Relaxed structures: TiCoSi

In TiCoSi, one Ti atom in 9 was replaced by Y, Rh or Lu. All runs used one cell of 27 atoms, in which the atoms and the lattice relaxed.

TiCoSi (P31m), relaxed in r2SCAN:
{"group": "P31m", "cell": {"a": 5.97, "c": 3.705}, "sites": [["Co", "3c", 0, 0.7577, 0.5001], ["Si", "1a", 0, 0, 0.0002], ["Si", "2b", "1/3", "2/3", 0.4999], ["Ti", "3c", 0, 0.4358, 0.9998]]}

TiCoSi (P31m), relaxed in r2SCAN+SOC:
{"group": "P31m", "cell": {"a": 5.972, "c": 3.704}, "sites": [["Co", "3c", 0, 0.7577, 0.5001], ["Si", "1a", 0, 0, 0.0002], ["Si", "2b", "1/3", "2/3", 0.4999], ["Ti", "3c", 0, 0.4357, 0.9999]]}

TiCoSi (P31m), relaxed in HSE06:
{"group": "P31m", "cell": {"a": 5.943, "c": 3.69}, "sites": [["Co", "3c", 0, 0.2421, 0.4996], ["Si", "1a", 0, 0, 0.9996], ["Si", "2b", "1/3", "2/3", 0.5002], ["Ti", "3c", 0, 0.564, 0.0004]]}

TiCoSi (P31m), relaxed in HISS:
{"group": "P31m", "cell": {"a": 5.92, "c": 3.66}, "sites": [["Co", "3c", 0, 0.2423, 0.4998], ["Si", "1a", 0, 0, 0.9998], ["Si", "2b", "1/3", "2/3", 0.5001], ["Ti", "3c", 0, 0.5651, 0.0002]]}

Y substituting for Ti in TiCoSi (P31m), 1 in 9, relaxed in r2SCAN:
27
Lattice="2.9991 -5.2548 -3.7448 -5.9976 0 -3.7444 2.9991 5.2548 -3.7448" pbc="T T T"
Co 0.697 -1.291 -9.381
Co 0.697 1.291 -9.381
Co -1.454 0 -9.305
Ti -1.31 -2.316 -7.488
Si -0.143 0 -7.453
Y 2.585 0 -7.51
Si 5.913 0 -7.49
Ti -1.31 2.316 -7.488
Si 0.046 -3.438 -5.684
Si 0.046 3.438 -5.684
Si 2.991 -1.838 -5.584
Si -3.001 -1.717 -5.605
Co 0.715 -1.266 -5.607
Co 0.715 1.266 -5.607
Si -3.001 1.717 -5.605
Si 2.991 1.838 -5.584
Co -1.451 0 -5.533
Ti -1.266 -2.216 -3.806
Ti 2.715 0 -3.792
Ti -1.266 2.216 -3.806
Ti 1.688 -2.908 -3.705
Ti -3.45 0 -3.7
Si 0.113 0 -3.741
Ti 1.688 2.908 -3.705
Co -1.422 0 -1.99
Co 0.739 -1.249 -1.841
Co 0.739 1.249 -1.841

Y substituting for Ti in TiCoSi (P31m), 1 in 9, relaxed in PBEsol:
27
Lattice="2.9895 -5.2377 -3.7198 -5.9795 0 -3.7202 2.9895 5.2377 -3.7198" pbc="T T T"
Co 0.695 -1.285 -9.317
Co 0.695 1.285 -9.317
Co -1.455 0 -9.247
Y 2.573 0 -7.463
Ti -1.305 -2.304 -7.438
Si -0.145 0 -7.406
Si 5.883 0 -7.441
Ti -1.305 2.304 -7.438
Si 0.048 -3.429 -5.648
Si -2.992 -1.71 -5.566
Co 0.714 -1.261 -5.577
Co 0.714 1.261 -5.577
Si -2.992 1.71 -5.566
Si 0.048 3.429 -5.648
Si 2.981 -1.83 -5.547
Co -1.444 0 -5.486
Si 2.981 1.83 -5.547
Ti -1.257 -2.203 -3.783
Ti 2.706 0 -3.764
Ti -1.257 2.203 -3.783
Ti 1.685 -2.901 -3.678
Ti -3.457 0 -3.673
Si 0.124 0 -3.715
Ti 1.685 2.901 -3.678
Co -1.421 0 -1.984
Co 0.735 -1.245 -1.825
Co 0.735 1.245 -1.825

Y substituting for Ti in TiCoSi (P31m), 1 in 9, relaxed in r2SCAN+SOC:
27
Lattice="3.0001 -5.2566 -3.7435 -5.9998 0 -3.7432 3.0001 5.2566 -3.7435" pbc="T T T"
Co 0.697 -1.292 -9.378
Co 0.697 1.292 -9.378
Co -1.455 0 -9.302
Ti -1.31 -2.316 -7.485
Si -0.143 0 -7.452
Y 2.586 0 -7.507
Si 5.915 0 -7.487
Ti -1.31 2.316 -7.485
Si 0.046 -3.439 -5.682
Si 0.046 3.439 -5.682
Si 2.992 -1.839 -5.582
Si -3.002 -1.717 -5.603
Co 0.716 -1.267 -5.606
Co 0.716 1.267 -5.606
Si -3.002 1.717 -5.603
Si 2.992 1.839 -5.582
Co -1.451 0 -5.532
Ti -1.266 -2.215 -3.804
Ti 2.715 0 -3.79
Ti -1.266 2.215 -3.804
Ti 1.689 -2.91 -3.704
Ti -3.452 0 -3.698
Si 0.113 0 -3.74
Ti 1.689 2.91 -3.704
Co -1.423 0 -1.989
Co 0.739 -1.249 -1.84
Co 0.739 1.249 -1.84

Y substituting for Ti in TiCoSi (P31m), 1 in 9, relaxed in HSE06:
27
Lattice="2.9876 -5.233 -3.7268 -5.9739 0 -3.7258 2.9876 5.233 -3.7268" pbc="T T T"
Co 0.695 -1.287 -9.325
Co -1.448 0 -9.256
Co 0.695 1.287 -9.325
Ti -1.306 -2.311 -7.456
Y 2.572 0 -7.471
Ti -1.306 2.311 -7.456
Si -0.139 0 -7.407
Si 5.908 0 -7.444
Si 0.041 -3.423 -5.654
Si 0.041 3.423 -5.654
Si 2.985 -1.834 -5.565
Si -2.991 -1.708 -5.588
Co 0.716 -1.263 -5.572
Co 0.716 1.263 -5.572
Si -2.991 1.708 -5.588
Si 2.985 1.834 -5.565
Co -1.446 0 -5.506
Ti -1.269 -2.211 -3.788
Ti 2.7 0 -3.786
Ti -1.269 2.211 -3.788
Ti 1.678 -2.898 -3.701
Ti -3.418 0 -3.687
Si 0.103 0 -3.721
Ti 1.678 2.898 -3.701
Co -1.415 0 -1.962
Co 0.737 -1.243 -1.828
Co 0.737 1.243 -1.828

Y substituting for Ti in TiCoSi (P31m), 1 in 9, relaxed in HISS:
27
Lattice="2.9804 -5.2194 -3.6938 -5.9589 0 -3.6924 2.9804 5.2194 -3.6938" pbc="T T T"
Co 0.693 -1.284 -9.24
Co -1.446 0 -9.174
Co 0.693 1.284 -9.24
Ti -1.296 -2.297 -7.394
Y 2.557 0 -7.404
Si 5.9 0 -7.375
Ti -1.296 2.297 -7.394
Si -0.137 0 -7.341
Si 0.034 -3.412 -5.602
Si 0.034 3.412 -5.602
Si 2.983 -1.829 -5.516
Si -2.982 -1.707 -5.541
Co 0.716 -1.261 -5.524
Co -1.445 0 -5.457
Co 0.716 1.261 -5.524
Si -2.982 1.707 -5.541
Si 2.983 1.829 -5.516
Ti 1.677 -2.9 -3.676
Ti -1.265 -2.199 -3.744
Ti -3.412 0 -3.663
Si 0.101 0 -3.688
Ti 2.682 0 -3.75
Ti -1.265 2.199 -3.744
Ti 1.677 2.9 -3.676
Co -1.411 0 -1.941
Co 0.738 -1.24 -1.809
Co 0.738 1.24 -1.809

Rh substituting for Ti in TiCoSi (P31m), 1 in 9, relaxed in r2SCAN:
27
Lattice="3.0097 -5.1213 -3.6787 -6.0182 0 -3.6778 3.0097 5.1213 -3.6787" pbc="T T T"
Co 0.758 -1.239 -9.203
Co -1.413 0 -9.203
Co 0.758 1.239 -9.203
Ti -1.303 -2.205 -7.362
Rh 2.506 0 -7.351
Ti -1.303 2.205 -7.362
Si 0.069 0 -7.348
Si -0.009 -3.488 -5.509
Si -3.002 -1.747 -5.533
Si 3.007 -1.628 -5.52
Co 0.714 -1.279 -5.483
Co -1.478 0 -5.524
Co 0.714 1.279 -5.483
Si 3.007 1.628 -5.52
Si -3.002 1.747 -5.533
Si -0.009 3.488 -5.509
Ti -3.383 0 -3.761
Ti 1.73 -2.94 -3.692
Ti -1.35 -2.26 -3.667
Si -5.943 0 -3.697
Si -0.049 0 -3.661
Ti -1.35 2.26 -3.667
Ti 1.73 2.94 -3.692
Ti 2.556 0 -3.607
Co 0.737 -1.274 -1.862
Co 0.737 1.274 -1.862
Co -1.432 0 -1.806

Rh substituting for Ti in TiCoSi (P31m), 1 in 9, relaxed in PBEsol:
27
Lattice="3.0011 -5.1105 -3.6576 -6.0011 0 -3.6568 3.0011 5.1105 -3.6576" pbc="T T T"
Co 0.755 -1.236 -9.153
Co 0.755 1.236 -9.153
Co -1.408 0 -9.147
Ti -1.296 -2.192 -7.32
Si 0.08 0 -7.304
Rh 2.512 0 -7.307
Ti -1.296 2.192 -7.32
Si -0.008 -3.478 -5.48
Si -2.996 -1.743 -5.504
Si 2.994 -1.629 -5.484
Co -1.473 0 -5.499
Si 2.994 1.629 -5.484
Si -2.996 1.743 -5.504
Si -0.008 3.478 -5.48
Co 0.707 -1.275 -5.446
Co 0.707 1.275 -5.446
Ti 1.725 -2.947 -3.667
Ti -1.34 -2.257 -3.65
Si -5.92 0 -3.676
Ti -3.372 0 -3.74
Ti -1.34 2.257 -3.65
Ti 1.725 2.947 -3.667
Si -0.06 0 -3.641
Ti 2.534 0 -3.588
Co 0.732 -1.272 -1.853
Co 0.732 1.272 -1.853
Co -1.427 0 -1.791

Rh substituting for Ti in TiCoSi (P31m), 1 in 9, relaxed in r2SCAN+SOC:
27
Lattice="3.01 -5.1225 -3.679 -6.0188 0 -3.6781 3.01 5.1225 -3.679" pbc="T T T"
Co 0.758 -1.24 -9.204
Co -1.413 0 -9.204
Co 0.758 1.24 -9.204
Ti -1.303 -2.206 -7.363
Rh 2.508 0 -7.35
Ti -1.303 2.206 -7.363
Si 0.07 0 -7.348
Si -0.01 -3.488 -5.508
Si -3.002 -1.747 -5.535
Si 3.007 -1.629 -5.52
Co 0.713 -1.279 -5.482
Co -1.478 0 -5.525
Co 0.713 1.279 -5.482
Si 3.007 1.629 -5.52
Si -3.002 1.747 -5.535
Si -0.01 3.488 -5.508
Ti -3.381 0 -3.761
Ti 1.73 -2.943 -3.692
Ti -1.35 -2.261 -3.666
Si -5.94 0 -3.698
Si -0.053 0 -3.661
Ti -1.35 2.261 -3.666
Ti 1.73 2.943 -3.692
Ti 2.554 0 -3.61
Co 0.737 -1.274 -1.863
Co 0.737 1.274 -1.863
Co -1.432 0 -1.804

Rh substituting for Ti in TiCoSi (P31m), 1 in 9, relaxed in HSE06:
27
Lattice="2.9951 -5.0915 -3.6696 -5.9892 0 -3.6687 2.9951 5.0915 -3.6696" pbc="T T T"
Co 0.759 -1.23 -9.175
Co -1.407 0 -9.169
Co 0.759 1.23 -9.175
Ti -1.299 -2.199 -7.347
Si 0.051 0 -7.335
Rh 2.471 0 -7.337
Ti -1.299 2.199 -7.347
Si -0.01 -3.474 -5.494
Si -2.978 -1.738 -5.516
Si 2.999 -1.61 -5.515
Co 0.718 -1.268 -5.472
Co -1.464 0 -5.507
Co 0.718 1.268 -5.472
Si 2.999 1.61 -5.515
Si -2.978 1.738 -5.516
Si -0.01 3.474 -5.494
Ti -3.383 0 -3.754
Ti 1.725 -2.895 -3.687
Ti -1.353 -2.242 -3.654
Si -5.934 0 -3.69
Ti -1.353 2.242 -3.654
Ti 1.725 2.895 -3.687
Si -0.041 0 -3.638
Ti 2.557 0 -3.596
Co 0.741 -1.267 -1.855
Co 0.741 1.267 -1.855
Co -1.427 0 -1.808

Rh substituting for Ti in TiCoSi (P31m), 1 in 9, relaxed in HISS:
27
Lattice="2.9811 -5.0651 -3.6479 -5.9587 0 -3.645 2.9811 5.0651 -3.6479" pbc="T T T"
Co 0.757 -1.222 -9.116
Co -1.399 0 -9.091
Co 0.757 1.222 -9.116
Ti -1.291 -2.185 -7.308
Si 0.047 0 -7.284
Rh 2.449 0 -7.298
Ti -1.291 2.185 -7.308
Si -0.014 -3.457 -5.462
Si -2.958 -1.727 -5.484
Si 2.991 -1.601 -5.493
Co -1.45 0 -5.467
Si 2.991 1.601 -5.493
Si -2.958 1.727 -5.484
Si -0.014 3.457 -5.462
Co 0.72 -1.261 -5.428
Co 0.72 1.261 -5.428
Ti 1.724 -2.869 -3.676
Si -5.909 0 -3.665
Ti -3.372 0 -3.728
Ti 1.724 2.869 -3.676
Ti -1.351 -2.222 -3.633
Si -0.037 0 -3.604
Ti 2.546 0 -3.585
Ti -1.351 2.222 -3.633
Co 0.739 -1.259 -1.843
Co -1.424 0 -1.792
Co 0.739 1.259 -1.843

Lu substituting for Ti in TiCoSi (P31m), 1 in 9, relaxed in r2SCAN:
27
Lattice="2.9952 -5.232 -3.7339 -5.9907 0 -3.7342 2.9952 5.232 -3.7339" pbc="T T T"
Co 0.704 -1.28 -9.349
Co -1.451 0 -9.285
Co 0.704 1.28 -9.349
Ti -1.308 -2.297 -7.466
Lu 2.595 0 -7.482
Si 5.916 0 -7.467
Ti -1.308 2.297 -7.466
Si -0.095 0 -7.445
Si 0.03 -3.44 -5.65
Si 2.994 -1.807 -5.577
Si -2.997 -1.718 -5.592
Co 0.719 -1.263 -5.596
Co 0.719 1.263 -5.596
Si -2.997 1.718 -5.592
Si 2.994 1.807 -5.577
Si 0.03 3.44 -5.65
Co -1.448 0 -5.543
Ti -1.279 -2.228 -3.775
Ti 2.687 0 -3.769
Ti -1.279 2.228 -3.775
Ti 1.683 -2.905 -3.71
Ti -3.434 0 -3.701
Si 0.084 0 -3.733
Ti 1.683 2.905 -3.71
Co -1.427 0 -1.958
Co 0.735 -1.248 -1.841
Co 0.735 1.248 -1.841

Lu substituting for Ti in TiCoSi (P31m), 1 in 9, relaxed in PBEsol:
27
Lattice="2.9856 -5.215 -3.7107 -5.9722 0 -3.7116 2.9856 5.215 -3.7107" pbc="T T T"
Co 0.701 -1.275 -9.289
Co 0.701 1.275 -9.289
Co -1.45 0 -9.231
Ti -1.304 -2.287 -7.42
Si -0.102 0 -7.399
Lu 2.581 0 -7.438
Si 5.89 0 -7.422
Ti -1.304 2.287 -7.42
Si 0.032 -3.43 -5.617
Si -2.987 -1.711 -5.555
Co 0.717 -1.258 -5.567
Co 0.717 1.258 -5.567
Si -2.987 1.711 -5.555
Si 0.032 3.43 -5.617
Si 2.983 -1.8 -5.543
Co -1.441 0 -5.498
Si 2.983 1.8 -5.543
Ti -1.27 -2.214 -3.754
Ti -1.27 2.214 -3.754
Ti 1.681 -2.897 -3.684
Ti -3.438 0 -3.675
Si 0.095 0 -3.71
Ti 2.679 0 -3.745
Ti 1.681 2.897 -3.684
Co -1.425 0 -1.954
Co 0.732 -1.244 -1.827
Co 0.732 1.244 -1.827

Lu substituting for Ti in TiCoSi (P31m), 1 in 9, relaxed in r2SCAN+SOC:
27
Lattice="2.9951 -5.231 -3.7332 -5.9907 0 -3.7336 2.9951 5.231 -3.7332" pbc="T T T"
Co 0.704 -1.28 -9.346
Co -1.451 0 -9.285
Co 0.704 1.28 -9.346
Ti -1.309 -2.297 -7.465
Lu 2.594 0 -7.48
Si 5.919 0 -7.465
Ti -1.309 2.297 -7.465
Si -0.096 0 -7.444
Si 0.029 -3.44 -5.647
Si 2.994 -1.806 -5.577
Si -2.997 -1.718 -5.591
Co 0.719 -1.263 -5.596
Co 0.719 1.263 -5.596
Si -2.997 1.718 -5.591
Si 2.994 1.806 -5.577
Si 0.029 3.44 -5.647
Co -1.448 0 -5.542
Ti -1.28 -2.227 -3.773
Ti 2.685 0 -3.769
Ti -1.28 2.227 -3.773
Ti 1.684 -2.905 -3.709
Ti -3.433 0 -3.7
Si 0.083 0 -3.733
Ti 1.684 2.905 -3.709
Co -1.428 0 -1.957
Co 0.735 -1.248 -1.842
Co 0.735 1.248 -1.842

Lu substituting for Ti in TiCoSi (P31m), 1 in 9, relaxed in HSE06:
27
Lattice="2.9847 -5.2155 -3.7183 -5.9691 0 -3.718 2.9847 5.2155 -3.7183" pbc="T T T"
Co 0.7 -1.278 -9.301
Co 0.7 1.278 -9.301
Co -1.445 0 -9.242
Ti -1.305 -2.297 -7.438
Si -0.104 0 -7.403
Lu 2.579 0 -7.448
Si 5.912 0 -7.428
Ti -1.305 2.297 -7.438
Si 0.029 -3.426 -5.627
Si 2.986 -1.81 -5.558
Si -2.988 -1.711 -5.577
Co 0.718 -1.261 -5.565
Co 0.718 1.261 -5.565
Si -2.988 1.711 -5.577
Si 2.986 1.81 -5.558
Si 0.029 3.426 -5.627
Co -1.444 0 -5.514
Ti -1.278 -2.22 -3.763
Ti 2.679 0 -3.766
Ti -1.278 2.22 -3.763
Ti 1.675 -2.896 -3.703
Ti -3.406 0 -3.689
Si 0.081 0 -3.716
Ti 1.675 2.896 -3.703
Co -1.419 0 -1.94
Co 0.734 -1.242 -1.83
Co 0.734 1.242 -1.83

Lu substituting for Ti in TiCoSi (P31m), 1 in 9, relaxed in HISS:
27
Lattice="2.9757 -5.1991 -3.6857 -5.9511 0 -3.6854 2.9757 5.1991 -3.6857" pbc="T T T"
Co 0.697 -1.275 -9.218
Co -1.442 0 -9.164
Co 0.697 1.275 -9.218
Ti -1.296 -2.283 -7.374
Lu 2.561 0 -7.382
Si 5.9 0 -7.361
Ti -1.296 2.283 -7.374
Si -0.105 0 -7.339
Si 0.024 -3.415 -5.575
Si 0.024 3.415 -5.575
Si 2.981 -1.804 -5.509
Si -2.979 -1.708 -5.529
Co 0.716 -1.258 -5.519
Co -1.442 0 -5.467
Co 0.716 1.258 -5.519
Si -2.979 1.708 -5.529
Si 2.981 1.804 -5.509
Ti 1.673 -2.897 -3.675
Ti -1.272 -2.207 -3.722
Ti -3.4 0 -3.662
Si 0.08 0 -3.684
Ti 2.661 0 -3.729
Ti -1.272 2.207 -3.722
Ti 1.673 2.897 -3.675
Co -1.414 0 -1.92
Co 0.734 -1.239 -1.814
Co 0.734 1.239 -1.814
